Relaxed structures: Ni2SiO4

In Ni2SiO4, one Ni atom in 16 was replaced by C, Na or Sc. All runs used one cell of 56 atoms, in which the atoms and the lattice relaxed.

C substituting for Ni in Ni2SiO4 (Fd-3m), 1 in 16, spin-polarized, relaxed in r2SCAN:
{"group": "C2", "cell": {"a": 11.254, "b": 11.507, "c": 8.111, "beta": 90.62}, "sites": [["C", "2b", 0, 0.5544, 0.5], ["Ni", "2a", 0, 0.3746, 0], ["Ni", "2a", 0, 0.8762, 0], ["Ni", "2b", 0, 0.1217, 0.5], ["Ni", "4c", 0.1166, 0.752, 0.7404], ["Ni", "4c", 0.1239, 0.5062, 0.7615], ["Ni", "4c", 0.1259, 0.0017, 0.749], ["Ni", "4c", 0.1281, 0.2489, 0.7532], ["Ni", "4c", 0.2424, 0.6325, 0.4987], ["Ni", "4c", 0.2493, 0.8755, 0.9985], ["O", "4c", 0.0015, 0.3715, 0.25], ["O", "4c", 0.0024, 0.6259, 0.2201], ["O", "4c", 0.0062, 0.1259, 0.2437], ["O", "4c", 0.0082, 0.8804, 0.2565], ["O", "4c", 0.1008, 0.4866, 0.4878], ["O", "4c", 0.123, 0.2533, 0.4932], ["O", "4c", 0.1252, 0.2433, 0.008], ["O", "4c", 0.1252, 0.0083, 0.0054], ["O", "4c", 0.1281, 0.7468, 0.0029], ["O", "4c", 0.1286, 0.5053, 0.0076], ["O", "4c", 0.1319, 0.9996, 0.4933], ["O", "4c", 0.1342, 0.7676, 0.4949], ["O", "4c", 0.2411, 0.3769, 0.2586], ["O", "4c", 0.2419, 0.6259, 0.2455], ["O", "4c", 0.2458, 0.1273, 0.2457], ["O", "4c", 0.2483, 0.8804, 0.2551], ["Si", "4c", 0.1211, 0.3624, 0.365], ["Si", "4c", 0.1245, 0.6276, 0.1181], ["Si", "4c", 0.1255, 0.1249, 0.1251], ["Si", "4c", 0.1293, 0.8796, 0.3765]]}

C substituting for Ni in Ni2SiO4 (Fd-3m), 1 in 16, spin-polarized, relaxed in PBEsol:
{"group": "C2", "cell": {"a": 11.222, "b": 11.485, "c": 8.079, "beta": 90.66}, "sites": [["C", "2b", 0, 0.5536, 0.5], ["Ni", "2a", 0, 0.3751, 0], ["Ni", "2a", 0, 0.8765, 0], ["Ni", "2b", 0, 0.1212, 0.5], ["Ni", "4c", 0.1172, 0.7528, 0.7414], ["Ni", "4c", 0.1231, 0.5068, 0.7596], ["Ni", "4c", 0.126, 0.0018, 0.749], ["Ni", "4c", 0.1283, 0.2487, 0.753], ["Ni", "4c", 0.2428, 0.6322, 0.4995], ["Ni", "4c", 0.2495, 0.876, 0.9993], ["O", "4c", 0.0004, 0.3713, 0.2489], ["O", "4c", 0.001, 0.6274, 0.2194], ["O", "4c", 0.0053, 0.1259, 0.2445], ["O", "4c", 0.0074, 0.8802, 0.2558], ["O", "4c", 0.1009, 0.4867, 0.4862], ["O", "4c", 0.1234, 0.2516, 0.4943], ["O", "4c", 0.1251, 0.0076, 0.0043], ["O", "4c", 0.1251, 0.2441, 0.007], ["O", "4c", 0.1284, 0.7485, 0.0019], ["O", "4c", 0.1285, 0.5047, 0.0059], ["O", "4c", 0.1317, 0.0001, 0.4943], ["O", "4c", 0.1341, 0.7663, 0.4966], ["O", "4c", 0.2423, 0.3766, 0.257], ["O", "4c", 0.2423, 0.6258, 0.2463], ["O", "4c", 0.2467, 0.1273, 0.2463], ["O", "4c", 0.2492, 0.8805, 0.2546], ["Si", "4c", 0.1213, 0.3614, 0.3643], ["Si", "4c", 0.1244, 0.6282, 0.1172], ["Si", "4c", 0.1254, 0.1249, 0.1248], ["Si", "4c", 0.1294, 0.8793, 0.3771]]}

C substituting for Ni in Ni2SiO4 (Fd-3m), 1 in 16, spin-polarized, relaxed in r2SCAN+rVV10:
{"group": "C2", "cell": {"a": 11.228, "b": 11.473, "c": 8.087, "beta": 90.63}, "sites": [["C", "2b", 0, 0.5559, 0.5], ["Ni", "2a", 0, 0.3747, 0], ["Ni", "2a", 0, 0.8762, 0], ["Ni", "2b", 0, 0.1218, 0.5], ["Ni", "4c", 0.1168, 0.7519, 0.7404], ["Ni", "4c", 0.1239, 0.5059, 0.7607], ["Ni", "4c", 0.1259, 0.0017, 0.749], ["Ni", "4c", 0.1281, 0.2489, 0.753], ["Ni", "4c", 0.2421, 0.6319, 0.4985], ["Ni", "4c", 0.2493, 0.8755, 0.9985], ["O", "4c", 0.0015, 0.3717, 0.2502], ["O", "4c", 0.0025, 0.6257, 0.2206], ["O", "4c", 0.0061, 0.126, 0.2439], ["O", "4c", 0.008, 0.8804, 0.2561], ["O", "4c", 0.1011, 0.4874, 0.4883], ["O", "4c", 0.1232, 0.2533, 0.4937], ["O", "4c", 0.1252, 0.2435, 0.0078], ["O", "4c", 0.1252, 0.0082, 0.0053], ["O", "4c", 0.128, 0.7469, 0.0026], ["O", "4c", 0.1285, 0.505, 0.0072], ["O", "4c", 0.1319, 0.9996, 0.4934], ["O", "4c", 0.1338, 0.7671, 0.4949], ["O", "4c", 0.2415, 0.3769, 0.2586], ["O", "4c", 0.242, 0.6257, 0.2455], ["O", "4c", 0.2459, 0.1274, 0.246], ["O", "4c", 0.2482, 0.8803, 0.255], ["Si", "4c", 0.1213, 0.3627, 0.3655], ["Si", "4c", 0.1245, 0.6275, 0.118], ["Si", "4c", 0.1256, 0.1249, 0.1252], ["Si", "4c", 0.1291, 0.8794, 0.3765]]}

Na substituting for Ni in Ni2SiO4 (Fd-3m), 1 in 16, spin-polarized, relaxed in r2SCAN:
{"group": "R-3m", "cell": {"a": 11.406, "c": 13.877}, "sites": [["Na", "3b", 0, 0, 0.5], ["Ni", "9d", 0, 0.5, 0.5], ["Ni", "18f", 0, 0.2501, 0], ["Ni", "18h", 0.0834, 0.1668, 0.6646], ["O", "6c", 0, 0, 0.2443], ["O", "18h", 0.0014, 0.5007, 0.7573], ["O", "18h", 0.0791, 0.1582, 0.9151], ["O", "18h", 0.0916, 0.1832, 0.412], ["O", "36i", 0.0052, 0.2512, 0.2479], ["Si", "6c", 0, 0, 0.125], ["Si", "18h", 0.0026, 0.5013, 0.8773]]}

Na substituting for Ni in Ni2SiO4 (Fd-3m), 1 in 16, spin-polarized, relaxed in PBEsol:
{"group": "R-3m", "cell": {"a": 11.381, "c": 13.842}, "sites": [["Na", "3b", 0, 0, 0.5], ["Ni", "9d", 0, 0.5, 0.5], ["Ni", "18f", 0, 0.2503, 0], ["Ni", "18h", 0.0835, 0.1671, 0.665], ["O", "6c", 0, 0, 0.2449], ["O", "18h", 0.0013, 0.5006, 0.7566], ["O", "18h", 0.0797, 0.1594, 0.9155], ["O", "18h", 0.0913, 0.1825, 0.4109], ["O", "36i", 0.004, 0.2507, 0.2481], ["Si", "6c", 0, 0, 0.1248], ["Si", "18h", 0.0025, 0.5013, 0.8776]]}

Na substituting for Ni in Ni2SiO4 (Fd-3m), 1 in 16, spin-polarized, relaxed in r2SCAN+rVV10:
{"group": "R-3m", "cell": {"a": 11.378, "c": 13.843}, "sites": [["Na", "3b", 0, 0, 0.5], ["Ni", "9d", 0, 0.5, 0.5], ["Ni", "18f", 0, 0.2501, 0], ["Ni", "18h", 0.0834, 0.1667, 0.6646], ["O", "6c", 0, 0, 0.2444], ["O", "18h", 0.0014, 0.5007, 0.7571], ["O", "18h", 0.0792, 0.1585, 0.9151], ["O", "18h", 0.0914, 0.1829, 0.412], ["O", "36i", 0.005, 0.2511, 0.2479], ["Si", "6c", 0, 0, 0.1251], ["Si", "18h", 0.0026, 0.5013, 0.8772]]}

Sc substituting for Ni in Ni2SiO4 (Fd-3m), 1 in 16, spin-polarized, relaxed in r2SCAN:
{"group": "R-3m", "cell": {"a": 11.42, "c": 13.978}, "sites": [["Ni", "9d", 0, 0.5, 0.5], ["Ni", "18f", 0, 0.2497, 0], ["Ni", "18h", 0.0836, 0.1673, 0.6685], ["O", "6c", 0, 0, 0.2433], ["O", "18h", 0.0002, 0.5001, 0.2439], ["O", "18h", 0.0791, 0.1582, 0.9146], ["O", "18h", 0.089, 0.1779, 0.419], ["O", "36i", 0.008, 0.2539, 0.2475], ["Sc", "3b", 0, 0, 0.5], ["Si", "6c", 0, 0, 0.1244], ["Si", "18h", 0.0032, 0.5016, 0.8744]]}

Sc substituting for Ni in Ni2SiO4 (Fd-3m), 1 in 16, spin-polarized, relaxed in PBEsol:
{"group": "R-3m", "cell": {"a": 11.393, "c": 13.912}, "sites": [["Ni", "9d", 0, 0.5, 0.5], ["Ni", "18f", 0, 0.2495, 0], ["Ni", "18h", 0.0834, 0.1668, 0.6675], ["O", "6c", 0, 0, 0.2447], ["O", "18h", 0.0002, 0.5001, 0.7552], ["O", "18h", 0.0796, 0.1593, 0.9148], ["O", "18h", 0.0891, 0.1782, 0.4186], ["O", "36i", 0.0063, 0.2525, 0.248], ["Sc", "3b", 0, 0, 0.5], ["Si", "6c", 0, 0, 0.1246], ["Si", "18h", 0.0042, 0.5021, 0.8746]]}

Sc substituting for Ni in Ni2SiO4 (Fd-3m), 1 in 16, spin-polarized, relaxed in r2SCAN+rVV10:
{"group": "R-3m", "cell": {"a": 11.392, "c": 13.942}, "sites": [["Ni", "9d", 0, 0.5, 0.5], ["Ni", "18f", 0, 0.2497, 0], ["Ni", "18h", 0.0836, 0.1672, 0.6684], ["O", "6c", 0, 0, 0.2435], ["O", "18h", 0.0002, 0.5001, 0.2441], ["O", "18h", 0.0792, 0.1584, 0.9146], ["O", "18h", 0.0889, 0.1779, 0.4189], ["O", "36i", 0.0077, 0.2538, 0.2476], ["Sc", "3b", 0, 0, 0.5], ["Si", "6c", 0, 0, 0.1244], ["Si", "18h", 0.0032, 0.5016, 0.8744]]}
